Relaxed structures: In3GaTe4

Hydrostatic pressure was applied to In3GaTe4. The atoms and the lattice relaxed at each pressure.

In3GaTe4 (I422), unstable to distortion according to a learned potential, relaxed in r2SCAN (VASP):
{"group": "I422", "cell": {"a": 8.468, "c": 7.186}, "sites": [["Ga", "2b", 0, 0, 0.5], ["In", "2a", 0, 0, 0], ["In", "4c", 0, 0.5, 0], ["Te", "8j", 0.1826, 0.3174, 0.25]]}

In3GaTe4 (I422), at 0.5 GPa, relaxed in r2SCAN (VASP):
{"group": "I422", "cell": {"a": 8.398, "c": 7.156}, "sites": [["Ga", "2b", 0, 0, 0.5], ["In", "2a", 0, 0, 0], ["In", "4c", 0, 0.5, 0], ["Te", "8j", 0.1842, 0.3158, 0.25]]}

In3GaTe4 (I422), at 1 GPa, relaxed in r2SCAN (VASP):
{"group": "I422", "cell": {"a": 8.336, "c": 7.129}, "sites": [["Ga", "2b", 0, 0, 0.5], ["In", "2a", 0, 0, 0], ["In", "4c", 0, 0.5, 0], ["Te", "8j", 0.1856, 0.3144, 0.25]]}

In3GaTe4 (I422), at 1 GPa, relaxed in PBE (GPAW):
{"group": "I422", "cell": {"a": 8.304, "c": 7.104}, "sites": [["Ga", "2b", 0, 0, 0.5], ["In", "2a", 0, 0, 0], ["In", "4c", 0, 0.5, 0], ["Te", "8j", 0.1892, 0.3108, 0.25]]}

In3GaTe4 (I422), at 1.5 GPa, relaxed in r2SCAN (VASP):
{"group": "I422", "cell": {"a": 8.28, "c": 7.103}, "sites": [["Ga", "2b", 0, 0, 0.5], ["In", "2a", 0, 0, 0], ["In", "4c", 0, 0.5, 0], ["Te", "8j", 0.1869, 0.3131, 0.25]]}

In3GaTe4 (I422), at 1.5 GPa, relaxed in PBE (GPAW):
{"group": "I422", "cell": {"a": 8.244, "c": 7.075}, "sites": [["Ga", "2b", 0, 0, 0.5], ["In", "2a", 0, 0, 0], ["In", "4c", 0, 0.5, 0], ["Te", "8j", 0.1907, 0.3093, 0.25]]}
